Relaxed structures: GaAl2B2N5

A uniaxial stress strained GaAl2B2N5 along [0001]. Positive strain is tensile. Indices refer to the conventional cell of the ordered crystal (R3m). The atoms and the rest of the lattice relaxed, so that the only stress is the imposed one.

GaAl2B2N5 (R3m), relaxed in PBE (VASP):
{"group": "R3m", "cell": {"a": 2.94, "c": 36.067}, "sites": [["Al", "3a", 0, 0, 0.0067], ["Al", "3a", 0, 0, 0.1926], ["B", "3a", 0, 0, 0.4069], ["B", "3a", 0, 0, 0.7975], ["Ga", "3a", 0, 0, 0.6003], ["N", "3a", 0, 0, 0.0592], ["N", "3a", 0, 0, 0.2442], ["N", "3a", 0, 0, 0.4492], ["N", "3a", 0, 0, 0.6538], ["N", "3a", 0, 0, 0.8396]]}

GaAl2B2N5 (R3m), -1.2% uniaxial strain along [0001], relaxed in PBE (VASP):
{"group": "R3m", "cell": {"a": 2.946, "c": 35.634}, "sites": [["Al", "3a", 0, 0, 0.0066], ["Al", "3a", 0, 0, 0.1926], ["B", "3a", 0, 0, 0.4067], ["B", "3a", 0, 0, 0.7974], ["Ga", "3a", 0, 0, 0.6001], ["N", "3a", 0, 0, 0.0592], ["N", "3a", 0, 0, 0.2443], ["N", "3a", 0, 0, 0.4493], ["N", "3a", 0, 0, 0.6539], ["N", "3a", 0, 0, 0.8398]]}

GaAl2B2N5 (R3m), -2.4% uniaxial strain along [0001], relaxed in PBE (VASP):
{"group": "R3m", "cell": {"a": 2.953, "c": 35.201}, "sites": [["Al", "3a", 0, 0, 0.8075], ["Al", "3a", 0, 0, 0.9936], ["B", "3a", 0, 0, 0.2026], ["B", "3a", 0, 0, 0.5935], ["Ga", "3a", 0, 0, 0.4], ["N", "3a", 0, 0, 0.1599], ["N", "3a", 0, 0, 0.346], ["N", "3a", 0, 0, 0.5506], ["N", "3a", 0, 0, 0.7555], ["N", "3a", 0, 0, 0.9408]]}

GaAl2B2N5 (R3m), -3.6% uniaxial strain along [0001], relaxed in PBE (VASP):
{"group": "R3m", "cell": {"a": 2.96, "c": 34.768}, "sites": [["Al", "3a", 0, 0, 0.0062], ["Al", "3a", 0, 0, 0.1924], ["B", "3a", 0, 0, 0.4063], ["B", "3a", 0, 0, 0.7973], ["Ga", "3a", 0, 0, 0.5998], ["N", "3a", 0, 0, 0.0593], ["N", "3a", 0, 0, 0.2447], ["N", "3a", 0, 0, 0.4495], ["N", "3a", 0, 0, 0.6542], ["N", "3a", 0, 0, 0.8403]]}

GaAl2B2N5 (R3m), -3.6% uniaxial strain along [0001], other dimensions held, relaxed in PBE (VASP):
{"group": "R3m", "cell": {"a": 2.94, "c": 34.768}, "sites": [["Al", "3a", 0, 0, 0.0063], ["Al", "3a", 0, 0, 0.1924], ["B", "3a", 0, 0, 0.4063], ["B", "3a", 0, 0, 0.7972], ["Ga", "3a", 0, 0, 0.6], ["N", "3a", 0, 0, 0.0593], ["N", "3a", 0, 0, 0.2446], ["N", "3a", 0, 0, 0.4494], ["N", "3a", 0, 0, 0.6542], ["N", "3a", 0, 0, 0.8402]]}
